Computed properties of EuNi4Ag (F-43m)

This crystal was modelled from CaPt4Ag (F-43m) by replacing Ca by Eu, then replacing Pt by Ni.

How was it computed?
PBEsol: plane-wave DFT (our DFT code), gave the structure
optB88-vdW+U: plane-wave DFT (VASP; U = 6 eV on Eu f), at the PBEsol geometry

Computing times, on virtual CPUs of a shared AMD EPYC server
Method | k-points | One run
PBEsol (our DFT code) | 8×8×8 | 46 s on 1 CPU
optB88-vdW+U (VASP) | 8×8×8 | not given
r2SCAN (VASP) | 8×8×8 | not given
One run is the wall time to compute the 6-atom cell from scratch, at fixed geometry with those k-points, plus any analysis of its bands, orbitals and charges, which differs between methods.

PBEsol: Without U the 4f levels lie too near the Fermi level. optB88-vdW+U: An open 4f shell can settle in one of several states. Bulk EuNi4Ag was computed with parallel spins. At its relaxed geometry under PBEsol, the lower of two antiparallel starts ends within 15 meV per magnetic atom, so the true order is left open.

Where are the atoms?
The crystal is cubic (F-43m). Its primitive cell in extended XYZ format, in Å:
6
Lattice="0 3.4667 3.4667 3.4667 0 3.4667 3.4667 3.4667 0" pbc="T T T"
Eu 0 0 0
Ag 5.2 5.2 5.2
Ni 4.329 2.605 4.329
Ni 4.329 4.329 2.605
Ni 2.605 2.605 2.605
Ni 2.605 4.329 4.329

What does the calculation predict?
Property | PBEsol | optB88-vdW+U
Formation energy (eV/atom) | −0.111 | n/a
Spin moment per atom (μB) | 0.87 | 1.12
Volume per atom (Å³) | 13.89 | n/a
Bulk modulus (GPa) | 137 | n/a

It has no band gap in PBEsol, and the states at the Fermi level are mainly Eu f and Ni d. BEEF-vdW in the program VASP disagrees on the volume per atom, giving 15.17 Å³. The hybrid HSE12s in our DFT code has no result, as its electronic state failed the program's own checks. The hybrid HSE06 in our DFT code has no result, as its electronic state failed the program's own checks.

What is known of its stability?
At 0 K, PBEsol finds no imaginary vibration at the zone centre.